Relaxed structures: Fe2Ir

In Fe2Ir, every Fe atom was replaced by Cr, Mn or Os. Each began in the structure of Fe2Ir, and the atoms and the lattice relaxed within its symmetry.

Fe2Ir (C2/m), spin-polarized, relaxed in PBEsol (Quantum ESPRESSO):
{"group": "C2/m", "cell": {"a": 8.957, "b": 2.791, "c": 6.226, "beta": 110.74}, "sites": [["Fe", "4i", 0.0131, 0, 0.235], ["Fe", "4i", 0.1644, 0.5, 0.0647], ["Ir", "4i", 0.1608, 0.5, 0.5989]]}

Cr2Ir (C2/m), relaxed in r2SCAN (VASP):
{"group": "C2/m", "cell": {"a": 9.052, "b": 2.781, "c": 6.175, "beta": 108.17}, "sites": [["Cr", "4i", 0.0294, 0, 0.2419], ["Cr", "4i", 0.159, 0.5, 0.0516], ["Ir", "4i", 0.1643, 0.5, 0.6175]]}

Os2Ir (C2/m), relaxed in r2SCAN (VASP):
{"group": "C2/m", "cell": {"a": 9.0, "b": 2.711, "c": 7.691, "beta": 115.22}, "sites": [["Ir", "4i", 0.1664, 0.5, 0.5859], ["Os", "4i", 0.0019, 0, 0.7537], ["Os", "4i", 0.1639, 0.5, 0.0799]]}

Os2Ir (C2/m), held on the lattice of Fe2Ir, relaxed in PBEsol (Quantum ESPRESSO):
{"group": "C2/m", "cell": {"a": 8.954, "b": 2.79, "c": 6.225, "beta": 110.75}, "sites": [["Ir", "4i", 0.1869, 0.5, 0.631], ["Os", "4i", 0.0247, 0, 0.2939], ["Os", "4i", 0.1431, 0.5, 0.0345]]}

Os2Ir (C2/m), held on the lattice of Fe2Ir, relaxed in r2SCAN (VASP):
{"group": "C2/m", "cell": {"a": 9.362, "b": 2.889, "c": 6.039, "beta": 108.85}, "sites": [["Ir", "4i", 0.1904, 0.5, 0.6346], ["Os", "4i", 0.025, 0, 0.2986], ["Os", "4i", 0.1408, 0.5, 0.0323]]}
